Relaxed structures: W6Ir5Pt

Hydrostatic pressure was applied to W6Ir5Pt. The atoms and the lattice relaxed at each pressure.

W6Ir5Pt (Pmm2), relaxed in r2SCAN (VASP):
{"group": "Pmm2", "cell": {"a": 2.763, "b": 13.408, "c": 4.858}, "sites": [["Ir", "1d", 0.5, 0.5, 0.3243], ["Ir", "2h", 0.5, 0.166, 0.326], ["Ir", "2h", 0.5, 0.3336, 0.6765], ["Pt", "1c", 0.5, 0, 0.6707], ["W", "1a", 0, 0, 0.1671], ["W", "1b", 0, 0.5, 0.8289], ["W", "2g", 0, 0.1699, 0.8288], ["W", "2g", 0, 0.3329, 0.1731]]}

W6Ir5Pt (Pmm2), relaxed in PBEsol (GPAW):
{"group": "Pmm2", "cell": {"a": 2.749, "b": 13.339, "c": 4.828}, "sites": [["Ir", "1d", 0.5, 0.5, 0.3256], ["Ir", "2h", 0.5, 0.1662, 0.3263], ["Ir", "2h", 0.5, 0.3335, 0.676], ["Pt", "1c", 0.5, 0, 0.6702], ["W", "1a", 0, 0, 0.1675], ["W", "1b", 0, 0.5, 0.8291], ["W", "2g", 0, 0.1698, 0.8283], ["W", "2g", 0, 0.3332, 0.1733]]}

W6Ir5Pt (Pmm2), relaxed in PW91 (VASP):
{"group": "Pmm2", "cell": {"a": 2.784, "b": 13.5, "c": 4.894}, "sites": [["Ir", "1d", 0.5, 0.5, 0.3246], ["Ir", "2h", 0.5, 0.1661, 0.3256], ["Ir", "2h", 0.5, 0.3335, 0.6766], ["Pt", "1c", 0.5, 0, 0.6709], ["W", "1a", 0, 0, 0.1671], ["W", "1b", 0, 0.5, 0.8293], ["W", "2g", 0, 0.1699, 0.8287], ["W", "2g", 0, 0.3331, 0.1731]]}

W6Ir5Pt (Pmm2), relaxed in PBE (CP2K):
{"group": "Pmm2", "cell": {"a": 2.771, "b": 13.433, "c": 4.868}, "sites": [["Ir", "1d", 0.5, 0.5, 0.3246], ["Ir", "2h", 0.5, 0.1661, 0.3254], ["Ir", "2h", 0.5, 0.3335, 0.6767], ["Pt", "1c", 0.5, 0, 0.671], ["W", "1a", 0, 0, 0.1675], ["W", "1b", 0, 0.5, 0.8292], ["W", "2g", 0, 0.17, 0.8286], ["W", "2g", 0, 0.3331, 0.1732]]}

W6Ir5Pt (Pmm2), at 2.5 GPa, relaxed in r2SCAN (VASP):
{"group": "Pmm2", "cell": {"a": 2.757, "b": 13.379, "c": 4.846}, "sites": [["Ir", "1d", 0.5, 0.5, 0.3246], ["Ir", "2h", 0.5, 0.166, 0.3262], ["Ir", "2h", 0.5, 0.3335, 0.6764], ["Pt", "1c", 0.5, 0, 0.6705], ["W", "1a", 0, 0, 0.1671], ["W", "1b", 0, 0.5, 0.8289], ["W", "2g", 0, 0.1698, 0.8288], ["W", "2g", 0, 0.333, 0.1731]]}

W6Ir5Pt (Pmm2), at 2.5 GPa, relaxed in PBEsol (GPAW):
{"group": "Pmm2", "cell": {"a": 2.743, "b": 13.311, "c": 4.816}, "sites": [["Ir", "1d", 0.5, 0.5, 0.3257], ["Ir", "2h", 0.5, 0.1662, 0.3264], ["Ir", "2h", 0.5, 0.3335, 0.6758], ["Pt", "1c", 0.5, 0, 0.6701], ["W", "1a", 0, 0, 0.1674], ["W", "1b", 0, 0.5, 0.8291], ["W", "2g", 0, 0.1697, 0.8283], ["W", "2g", 0, 0.3332, 0.1733]]}

W6Ir5Pt (Pmm2), at 2.5 GPa, relaxed in PW91 (VASP):
{"group": "Pmm2", "cell": {"a": 2.778, "b": 13.469, "c": 4.881}, "sites": [["Ir", "1d", 0.5, 0.5, 0.3248], ["Ir", "2h", 0.5, 0.1661, 0.3258], ["Ir", "2h", 0.5, 0.3335, 0.6765], ["Pt", "1c", 0.5, 0, 0.6708], ["W", "1a", 0, 0, 0.1671], ["W", "1b", 0, 0.5, 0.8293], ["W", "2g", 0, 0.1698, 0.8286], ["W", "2g", 0, 0.3331, 0.1731]]}

W6Ir5Pt (Pmm2), at 2.5 GPa, relaxed in PBE (CP2K):
{"group": "Pmm2", "cell": {"a": 2.765, "b": 13.402, "c": 4.855}, "sites": [["Ir", "1d", 0.5, 0.5, 0.3248], ["Ir", "2h", 0.5, 0.1661, 0.3256], ["Ir", "2h", 0.5, 0.3335, 0.6765], ["Pt", "1c", 0.5, 0, 0.6709], ["W", "1a", 0, 0, 0.1675], ["W", "1b", 0, 0.5, 0.8292], ["W", "2g", 0, 0.17, 0.8286], ["W", "2g", 0, 0.3331, 0.1732]]}

W6Ir5Pt (Pmm2), at 5 GPa, relaxed in r2SCAN (VASP):
{"group": "Pmm2", "cell": {"a": 2.751, "b": 13.351, "c": 4.834}, "sites": [["Ir", "1d", 0.5, 0.5, 0.3248], ["Ir", "2h", 0.5, 0.166, 0.3263], ["Ir", "2h", 0.5, 0.3335, 0.6762], ["Pt", "1c", 0.5, 0, 0.6704], ["W", "1a", 0, 0, 0.1671], ["W", "1b", 0, 0.5, 0.8289], ["W", "2g", 0, 0.1697, 0.8288], ["W", "2g", 0, 0.333, 0.1731]]}

W6Ir5Pt (Pmm2), at 5 GPa, relaxed in PBEsol (GPAW):
{"group": "Pmm2", "cell": {"a": 2.737, "b": 13.283, "c": 4.805}, "sites": [["Ir", "1d", 0.5, 0.5, 0.3259], ["Ir", "2h", 0.5, 0.1662, 0.3265], ["Ir", "2h", 0.5, 0.3334, 0.6757], ["Pt", "1c", 0.5, 0, 0.67], ["W", "1a", 0, 0, 0.1674], ["W", "1b", 0, 0.5, 0.8291], ["W", "2g", 0, 0.1696, 0.8283], ["W", "2g", 0, 0.3332, 0.1733]]}

W6Ir5Pt (Pmm2), at 5 GPa, relaxed in PW91 (VASP):
{"group": "Pmm2", "cell": {"a": 2.771, "b": 13.439, "c": 4.868}, "sites": [["Ir", "1d", 0.5, 0.5, 0.325], ["Ir", "2h", 0.5, 0.1661, 0.326], ["Ir", "2h", 0.5, 0.3335, 0.6763], ["Pt", "1c", 0.5, 0, 0.6706], ["W", "1a", 0, 0, 0.1671], ["W", "1b", 0, 0.5, 0.8293], ["W", "2g", 0, 0.1698, 0.8286], ["W", "2g", 0, 0.3331, 0.1731]]}

W6Ir5Pt (Pmm2), at 5 GPa, relaxed in PBE (CP2K):
{"group": "Pmm2", "cell": {"a": 2.758, "b": 13.373, "c": 4.843}, "sites": [["Ir", "1d", 0.5, 0.5, 0.325], ["Ir", "2h", 0.5, 0.1661, 0.3257], ["Ir", "2h", 0.5, 0.3335, 0.6764], ["Pt", "1c", 0.5, 0, 0.6707], ["W", "1a", 0, 0, 0.1674], ["W", "1b", 0, 0.5, 0.8292], ["W", "2g", 0, 0.1699, 0.8286], ["W", "2g", 0, 0.3331, 0.1731]]}

W6Ir5Pt (Pmm2), at 10 GPa, relaxed in r2SCAN (VASP):
{"group": "Pmm2", "cell": {"a": 2.739, "b": 13.297, "c": 4.812}, "sites": [["Ir", "1d", 0.5, 0.5, 0.3251], ["Ir", "2h", 0.5, 0.1661, 0.3266], ["Ir", "2h", 0.5, 0.3335, 0.676], ["Pt", "1c", 0.5, 0, 0.6701], ["W", "1a", 0, 0, 0.167], ["W", "1b", 0, 0.5, 0.8289], ["W", "2g", 0, 0.1696, 0.8288], ["W", "2g", 0, 0.333, 0.1731]]}

W6Ir5Pt (Pmm2), at 10 GPa, relaxed in PBEsol (GPAW):
{"group": "Pmm2", "cell": {"a": 2.725, "b": 13.229, "c": 4.783}, "sites": [["Ir", "1d", 0.5, 0.5, 0.3262], ["Ir", "2h", 0.5, 0.1662, 0.3267], ["Ir", "2h", 0.5, 0.3334, 0.6754], ["Pt", "1c", 0.5, 0, 0.6697], ["W", "1a", 0, 0, 0.1674], ["W", "1b", 0, 0.5, 0.8291], ["W", "2g", 0, 0.1695, 0.8284], ["W", "2g", 0, 0.3332, 0.1732]]}

W6Ir5Pt (Pmm2), at 10 GPa, relaxed in PW91 (VASP):
{"group": "Pmm2", "cell": {"a": 2.758, "b": 13.381, "c": 4.844}, "sites": [["Ir", "1d", 0.5, 0.5, 0.3254], ["Ir", "2h", 0.5, 0.1661, 0.3263], ["Ir", "2h", 0.5, 0.3335, 0.676], ["Pt", "1c", 0.5, 0, 0.6703], ["W", "1a", 0, 0, 0.167], ["W", "1b", 0, 0.5, 0.8292], ["W", "2g", 0, 0.1696, 0.8286], ["W", "2g", 0, 0.3331, 0.1731]]}

W6Ir5Pt (Pmm2), at 10 GPa, relaxed in PBE (CP2K):
{"group": "Pmm2", "cell": {"a": 2.746, "b": 13.316, "c": 4.82}, "sites": [["Ir", "1d", 0.5, 0.5, 0.3253], ["Ir", "2h", 0.5, 0.1661, 0.326], ["Ir", "2h", 0.5, 0.3335, 0.6761], ["Pt", "1c", 0.5, 0, 0.6705], ["W", "1a", 0, 0, 0.1674], ["W", "1b", 0, 0.5, 0.8292], ["W", "2g", 0, 0.1698, 0.8286], ["W", "2g", 0, 0.3332, 0.1731]]}
